Relaxed structures: RuCuAl

In RuCuAl, one Al atom in 8 was replaced by Zn, Ga or Sn. All runs used one cell of 24 atoms, in which the atoms and the lattice relaxed.

RuCuAl (F-43m), relaxed in PBE (Quantum ESPRESSO):
{"group": "F-43m", "cell": {"a": 5.679}, "sites": [["Al", "4d", 0.25, 0.25, 0.75], ["Cu", "4b", 0, 0, 0.5], ["Ru", "4c", 0.25, 0.25, 0.25]]}

Zn substituting for Al in RuCuAl (F-43m), 1 in 8, spin-polarized, relaxed in PBE (Quantum ESPRESSO):
{"group": "F-43m", "cell": {"a": 11.359}, "sites": [["Al", "4b", 0, 0, 0.5], ["Al", "24g", 0.0004, 0.25, 0.25], ["Cu", "16e", 0.1247, 0.1247, 0.1247], ["Cu", "16e", 0.1252, 0.1252, 0.6252], ["Ru", "4c", 0.25, 0.25, 0.25], ["Ru", "4d", 0.25, 0.25, 0.75], ["Ru", "24f", 0, 0, 0.2513], ["Zn", "4a", 0, 0, 0]]}

Ga substituting for Al in RuCuAl (F-43m), 1 in 8, relaxed in PBE (Quantum ESPRESSO):
{"group": "F-43m", "cell": {"a": 11.359}, "sites": [["Al", "4a", 0, 0, 0], ["Al", "24g", 0.0002, 0.25, 0.25], ["Cu", "16e", 0.1248, 0.1248, 0.3752], ["Cu", "16e", 0.1251, 0.1251, 0.8749], ["Ga", "4b", 0, 0, 0.5], ["Ru", "4c", 0.25, 0.25, 0.25], ["Ru", "4d", 0.25, 0.25, 0.75], ["Ru", "24f", 0, 0, 0.2494]]}

Sn substituting for Al in RuCuAl (F-43m), 1 in 8, relaxed in PBE (Quantum ESPRESSO):
{"group": "F-43m", "cell": {"a": 11.423}, "sites": [["Al", "4b", 0, 0, 0.5], ["Al", "24g", 0.0011, 0.25, 0.75], ["Cu", "16e", 0.1253, 0.1253, 0.6253], ["Cu", "16e", 0.1281, 0.1281, 0.1281], ["Ru", "4c", 0.25, 0.25, 0.25], ["Ru", "4d", 0.25, 0.25, 0.75], ["Ru", "24f", 0, 0, 0.2522], ["Sn", "4a", 0, 0, 0]]}
